Crystal record: Ti2NbGe2 (P4/mbm)

The starting structure is a calculated one from the Open Quantum Materials Database.

Method
The geometry is from r2SCAN (our DFT code, 500 eV cutoff) under symmetry constraints. Single-point runs followed with the hybrid HSE06 (our DFT code). Values from PBEsol (our DFT code) follow a separate relaxation.

Computing times, on virtual CPUs of a shared AMD EPYC server
Method | k-points | One run
r2SCAN (our DFT code) | 5×5×9 | 41 s on 1 CPU
r2SCAN (VASP) | 5×5×9 | not given
PBEsol (our DFT code) | 5×5×9 | 23 s on 1 CPU
r2SCAN+D3(BJ) (our DFT code) | 5×5×9 | 27 s on 1 CPU
HSE06 (our DFT code) | 5×5×9 | 56 s on 6 CPUs
HSEsol (our DFT code) | 5×5×9 | 53 s on 6 CPUs
One run is the wall time to compute the 10-atom cell from scratch, at fixed geometry with those k-points, plus any analysis of its bands, orbitals and charges, which differs between methods.

HSE06 tends to make a metal's bands too wide and its moments too large, so a GGA is often nearer to measurement. The density of states is a broadened average over interpolated bands, and can be 20% or more from the value at the Fermi level itself.

Properties
Method | Formation energy (eV/atom) | Volume per atom (Å³) | Bulk modulus (GPa) | Density of states at E_F (states/eV per atom)
r2SCAN | −0.685 | 16.16 | n/a | 0.46
HSE06 | n/a | n/a | n/a | 0.35
PBEsol | −0.702 | 15.79 | 159 | 0.49

It has no band gap in r2SCAN, and the states at the Fermi level are mainly Ti d and Nb d. It has none in HSE06 or HSEsol either.

Stability
At 0 K, PBEsol finds no imaginary vibration at the zone centre.

Structure
The crystal is tetragonal (P4/mbm). Its primitive cell in JSON:
{"lattice_angstrom": [[6.8173, 0.0, 0.0], [0.0, 6.8173, 0.0], [0.0, 0.0, 3.4762]], "species": ["Ti", "Ti", "Ti", "Ti", "Ge", "Ge", "Ge", "Ge", "Nb", "Nb"], "fractional": [[0.1709, 0.6709, 0.0], [0.8291, 0.3291, 0.0], [0.3291, 0.1709, 0.0], [0.6709, 0.8291, 0.0], [0.3693, 0.8693, 0.5], [0.6307, 0.1307, 0.5], [0.1307, 0.3693, 0.5], [0.8693, 0.6307, 0.5], [0.0, 0.0, 0.5], [0.5, 0.5, 0.5]]}